Relaxed structures: Ti2ZnAl3

One point defect at a time was put into Ti2ZnAl3: Ti vacancy; Zn-on-Ti antisite; Al-on-Zn antisite. The perfect cell has 36 atoms. Its lattice was held, and the atoms relaxed.

A neutral Ti vacancy in Ti2ZnAl3 (P63/mmc), 36-atom cell, relaxed in r2SCAN:
{"group": "R3", "cell": {"a": 8.91, "c": 24.282}, "sites": [["Al", "9b", 0.0017, 0.8391, 0.4164], ["Al", "9b", 0.0054, 0.4983, 0.2494], ["Al", "9b", 0.1621, 0.3336, 0.2497], ["Al", "9b", 0.1626, 0.1608, 0.7501], ["Al", "9b", 0.1635, 0.1633, 0.085], ["Al", "9b", 0.165, 0.3386, 0.9162], ["Ti", "3a", 0, 0, 0.1898], ["Ti", "3a", 0, 0, 0.3098], ["Ti", "3a", 0, 0, 0.5228], ["Ti", "3a", 0, 0, 0.6434], ["Ti", "3a", 0, 0, 0.8585], ["Ti", "9b", 0, 0.3288, 0.0232], ["Ti", "9b", 0.0005, 0.3318, 0.8097], ["Zn", "9b", 0.0001, 0.665, 0.1668], ["Zn", "9b", 0.0043, 0.6707, 0.3333]]}

A neutral Ti vacancy in Ti2ZnAl3 (P63/mmc), 36-atom cell, relaxed in PBEsol:
{"group": "R3", "cell": {"a": 8.882, "c": 24.164}, "sites": [["Al", "9b", 0.0001, 0.8367, 0.2485], ["Al", "9b", 0.0003, 0.4954, 0.4171], ["Al", "9b", 0.0019, 0.8394, 0.5833], ["Al", "9b", 0.0049, 0.4981, 0.7503], ["Al", "9b", 0.1625, 0.1608, 0.9169], ["Al", "9b", 0.1647, 0.3384, 0.4171], ["Ti", "3a", 0, 0, 0.0238], ["Ti", "3a", 0, 0, 0.1434], ["Ti", "3a", 0, 0, 0.4749], ["Ti", "3a", 0, 0, 0.6903], ["Ti", "3a", 0, 0, 0.8104], ["Ti", "9b", 0.0017, 0.3345, 0.1906], ["Ti", "9b", 0.0041, 0.3373, 0.9766], ["Zn", "9b", 0.0003, 0.6622, 0.3333], ["Zn", "9b", 0.0007, 0.665, 0.1665]]}

A neutral Zn-on-Ti antisite in Ti2ZnAl3 (P63/mmc), 36-atom cell, relaxed in r2SCAN:
{"group": "R3", "cell": {"a": 8.91, "c": 24.282}, "sites": [["Al", "9b", 0.0023, 0.8395, 0.4167], ["Al", "9b", 0.0056, 0.4979, 0.2498], ["Al", "9b", 0.1623, 0.1605, 0.7499], ["Al", "9b", 0.1624, 0.3336, 0.249], ["Al", "9b", 0.1647, 0.164, 0.085], ["Al", "9b", 0.1648, 0.3389, 0.9162], ["Ti", "3a", 0, 0, 0.1886], ["Ti", "3a", 0, 0, 0.3096], ["Ti", "3a", 0, 0, 0.5222], ["Ti", "3a", 0, 0, 0.6431], ["Ti", "3a", 0, 0, 0.8579], ["Ti", "9b", 0.0004, 0.3297, 0.0231], ["Ti", "9b", 0.0017, 0.3345, 0.8096], ["Zn", "3a", 0, 0, 0.9788], ["Zn", "9b", 0.0004, 0.6585, 0.0001], ["Zn", "9b", 0.0056, 0.6694, 0.5005]]}

A neutral Zn-on-Ti antisite in Ti2ZnAl3 (P63/mmc), 36-atom cell, relaxed in PBEsol:
{"group": "R3", "cell": {"a": 8.882, "c": 24.164}, "sites": [["Al", "9b", 0.0003, 0.4956, 0.4179], ["Al", "9b", 0.0007, 0.836, 0.2484], ["Al", "9b", 0.0018, 0.8397, 0.5835], ["Al", "9b", 0.0054, 0.498, 0.7503], ["Al", "9b", 0.1627, 0.1604, 0.9166], ["Al", "9b", 0.1645, 0.3388, 0.4166], ["Ti", "3a", 0, 0, 0.0241], ["Ti", "3a", 0, 0, 0.1446], ["Ti", "3a", 0, 0, 0.4754], ["Ti", "3a", 0, 0, 0.6905], ["Ti", "3a", 0, 0, 0.811], ["Ti", "9b", 0.0004, 0.3319, 0.1906], ["Ti", "9b", 0.0041, 0.337, 0.9766], ["Zn", "3a", 0, 0, 0.3545], ["Zn", "9b", 0.0028, 0.673, 0.4995], ["Zn", "9b", 0.0097, 0.6758, 0.6666]]}

A neutral Al-on-Zn antisite in Ti2ZnAl3 (P63/mmc), 36-atom cell, relaxed in r2SCAN (doubtful: the result may have an error that comes from the set-up or the analysis):
{"group": "R-3", "cell": {"a": 8.91, "c": 24.282}, "sites": [["Al", "3a", 0, 0, 0], ["Al", "18f", 0, 0.8277, 0.9144], ["Al", "18f", 0.0007, 0.1713, 0.4167], ["Al", "18f", 0.0008, 0.8292, 0.2507], ["Ti", "18f", 0, 0.3332, 0.5233], ["Ti", "18f", 0.0002, 0.6698, 0.0232], ["Zn", "3b", 0, 0, 0.5], ["Zn", "6c", 0, 0, 0.168], ["Zn", "6c", 0, 0, 0.3337]]}

A neutral Al-on-Zn antisite in Ti2ZnAl3 (P63/mmc), 36-atom cell, relaxed in PBEsol (doubtful: the result may have an error that comes from the set-up or the analysis):
{"group": "R-3", "cell": {"a": 8.882, "c": 24.164}, "sites": [["Al", "3a", 0, 0, 0], ["Al", "18f", 0, 0.1723, 0.9141], ["Al", "18f", 0.0007, 0.8293, 0.4167], ["Al", "18f", 0.0008, 0.1716, 0.2508], ["Ti", "18f", 0, 0.6669, 0.5234], ["Ti", "18f", 0.0002, 0.3304, 0.0234], ["Zn", "3b", 0, 0, 0.5], ["Zn", "6c", 0, 0, 0.1682], ["Zn", "6c", 0, 0, 0.3337]]}
